Pr2MnPd7P3 (I-4m2)

The starting structure is that of Eu2Pt7AlP3 (I-4m2), with Eu replaced by Pr, Al replaced by Mn, and Pt replaced by Pd.

Method
VASP relaxed the atoms and the lattice in PBE, with PBE PAW potentials (P, Mn_pv, Pd, Pr_3), a 520 eV cutoff, Gaussian smearing of 0.1 eV and 6×6×6 k-points along the computed cell's own vectors. The spins are collinear and spin–orbit coupling is left out, so no moment has an orbital part. An atom's moment is the part within a sphere round it, so the atoms' moments needn't add up to the cell's. In a test, such moments on V to Ni lay typically 0.2 to 0.4 μB from measured ordered moments. In a test, a search of spin orders like the one below ended with antiparallel spins for three in four known antiferromagnets, and with parallel ones for seven in eight ferromagnets.

Computing times, on virtual CPUs of a shared Intel Xeon server
Method | k-points | Work | Runs | Total CPU time
PBE (VASP) | 6×6×6 | 1 cell of 13 atoms, relaxed | 6 | 8.2 h
A total includes any relaxation, mostly from another method's geometry, and further runs for band edges, spin states, other properties or references, whose cells and meshes can differ.

The 4f electrons of Pr are frozen in the core, as in Pr³⁺, so no computed moment includes theirs. By Hund's rules the free ion has 3.2 μB, from spin and orbit together, and a crystal's field can lower that. The PBE formation energy is against the pure elements, each relaxed by the same method, and has no fitted corrections. In a test on known compounds, such values lay typically 0.05 eV per atom from measured enthalpies, and over 0.18 in one case of ten. It doesn't show whether the crystal is stable against other compounds.

Results
Net spin moment of the 13-atom cell, without the 4f electrons of Pr: PBE gives 4.50 μB
Formation energy: PBE gives −0.839 eV/atom
Volume: PBE gives 17.64 Å³ per atom

In PBE the state given has parallel spins, and no gap or one of under 0.1 eV. Its spins started with sizes of 4 μB on Mn. The crystal was first relaxed from a start with parallel spins, and two other patterns of signs were then tried at that geometry. The first state is the one given. The nearest other had antiparallel spins that cancel, and lay within 1 meV per atom of Mn of it, above or below. So small a difference leaves the true order open. The relaxation kept the symmetry of the atoms and their starting spins. Any distortions of under 0.02 Å were then averaged out.

Structure
The crystal is tetragonal (I-4m2). Its 13-atom cell in extended XYZ format, in Å:
13
Lattice="0 -4.1667 0 -4.1667 0 0 2.0834 -2.0834 -13.2064" pbc="T T T"
P 0 -4.167 -3.106
P -2.083 -2.083 -10.101
P -2.083 -4.167 -6.603
Mn -2.083 -2.083 0
Pd 0 -2.083 -1.888
Pd -2.083 -4.167 -1.858
Pd -2.083 -4.167 -11.349
Pd 0 -2.083 -11.319
Pd 0 -4.167 -5.526
Pd -2.083 -2.083 -7.681
Pd 0 0 0
Pr 0 -4.167 -8.898
Pr -2.083 -2.083 -4.308

Spin moments in μB, without the 4f electrons of Pr, in the same order of atoms:
PBE: −0.02 −0.02 0.00 4.12 0.04 0.04 0.04 0.04 −0.01 −0.01 0.09 0.00 0.00